Trigonal SnGeIn4Se8 from first principles

The starting structure is a calculated one from the Alexandria database (agm004917591).

Method
The geometry is from PBEsol (VASP, 500 eV cutoff) under symmetry constraints. Values from the machine-learned potential MACE-MPA-0, r2SCAN (VASP) and r2SCAN-L (VASP) follow a separate relaxation.

Computing times, on virtual CPUs of a shared Intel Xeon server
Method | k-points | One run
PBEsol (VASP) | 5×5×5 | 5.1 min on 2 CPUs
r2SCAN (VASP) | 5×5×5 | 3.4 min on 8 CPUs
r2SCAN-L (VASP) | 5×5×5 | 12 min on 16 CPUs
HSE06 (VASP) | 3×3×3 | 16 min on 16 CPUs
MACE-MPA-0 | n/a | under 1 s on 1 CPU
One run is the wall time to compute the 14-atom cell from scratch, at fixed geometry with those k-points, plus any analysis of its bands, orbitals and charges, which differs between methods.

Optical values are for the mean permittivity over polarisations, from direct transitions, broadened by 0.1 eV or more, and lack excitons, local fields and phonons. They have a k-mesh of their own (8×8×8), which can leave them a few per cent off. Free electrons have Gaussian fillings of 0.2 eV here, and an assumed damping of 0.1 eV. In tests on known metals, the reflectance of orange or red light was typically 5 points off, but up to 30 in coloured ones such as copper and gold. In tests on known crystals, the index and extinction at 193 nm were typically 0.1 off, and at times 0.6. r2SCAN-L is an orbital-free form of r2SCAN, which takes the density's Laplacian in place of the kinetic energy density. The density of states is a broadened average over interpolated bands, and can be 20% or more from the value at the Fermi level itself.

Structure
data_SnGeIn4Se8
_symmetry_space_group_name_H-M 'R3m'
_symmetry_Int_Tables_number 160
_cell_length_a 8.176
_cell_length_b 8.176
_cell_length_c 19.756
_cell_angle_alpha 90
_cell_angle_beta 90
_cell_angle_gamma 120
loop_
_atom_site_label
_atom_site_fract_x
_atom_site_fract_y
_atom_site_fract_z
Ge1 0 0 0.7576
Se1 0 0 0.6212
Se2 0 0 0.1371
Se3 0.3131 0.1566 0.2908
Se4 0.0048 0.5024 0.1355
In1 0 0 0.9997
In2 0.1696 0.3391 0.2117
Sn1 0 0 0.384

Properties
Property | PBEsol | MACE-MPA-0 | r2SCAN | r2SCAN-L
Formation energy (eV/atom) | −0.379 | −0.416 | −0.497 | −0.476
Volume per atom (Å³) | 27.23 | 28.98 | 27.99 | 28.30
Reflectance at 589 nm (%) | 31.7 | n/a | 28.9 | 31.5
Refractive index at 589 nm | 3.22 | n/a | 3.14 | 3.32
Extinction coefficient at 193 nm | 2.16 | n/a | 2.15 | 2.05
Density of states within 0.4 eV of E_F (states/eV per atom) | 0.28 | n/a | 0.23 | 0.24

It has no band gap in PBEsol. TM in the program VASP has no result, as its relaxation didn't settle in 14 steps.

Stability
At 0 K, MACE-MPA-0 finds no imaginary vibration at the zone centre.